Computed properties of Co2ZrWO8 (Amm2)

Co2ZrWO8 was built from Mn2ZrWO8 (Amm2; itself made from CrVO4 by substitution) by replacing Mn by Co.

Method
The DFT code relaxed the cell in PBE, with the DFT code's soft PAW datasets, plane waves to 420 eV, Gaussian smearing of 0.1 eV. That geometry also served for the hybrid HSE06. A copy was also relaxed with the machine-learned potential PET-OMat-S.

Computing times, on virtual CPUs of a shared Intel Xeon (Granite Rapids) server
Method | k-points | One run
PBE | 5×7×7 | 1.8 min on 4 CPUs
r2SCAN | 5×7×7 | 4.6 min on 2 CPUs
HSE06 | 3×4×4 | 2.5 min on 8 CPUs
PET-OMat-S | n/a | under 1 s on 1 CPU
One run is the wall time to compute the 12-atom cell from scratch, at fixed geometry with those k-points, plus any analysis of its bands, orbitals and charges, which differs between methods.

Spin-orbit coupling is left out of the properties listed below, though the crystal holds W. Bulk Co2ZrWO8 was computed with parallel spins. At its relaxed geometry under PBE, the lower of two antiparallel starts ends about 50 meV per magnetic atom lower, so the moment, gap and stability given are not the ground state's.

Structure
The crystal is orthorhombic (Amm2). Its primitive cell in POSCAR format:
Co2ZrWO8
1.0
6.6421 0 0
0 2.9758 4.2741
0 -2.9758 4.2741
O Co Zr W
8 2 1 1
Direct
0.5 0.7549 0.2011
0 0.2852 0.769
0 0.769 0.2852
0.5 0.2011 0.7549
0.2629 0.2114 0.2114
0.7835 0.7786 0.7786
0.2165 0.7786 0.7786
0.7371 0.2114 0.2114
0.7257 0.004 0.004
0.2743 0.004 0.004
0.5 0.3485 0.3485
0 0.6532 0.6532

Properties
Property | Method and value
Band gap (eV) | PBE gives 0.21, HSE06 gives 2.79
Formation energy (eV/atom) | PBE gives −1.695
Spin moment per atom (μB) | PBE gives 0.67, HSE06 gives 0.67
Volume per atom (Å³) | PBE gives 14.08, PET-OMat-S gives 13.68
Bulk modulus (GPa) | PET-OMat-S gives 49

The PBE gap is so narrow that the bands may be crossed or inverted.

Stability
At 0 K, PET-OMat-S finds no imaginary vibration in a supercell of 48 atoms.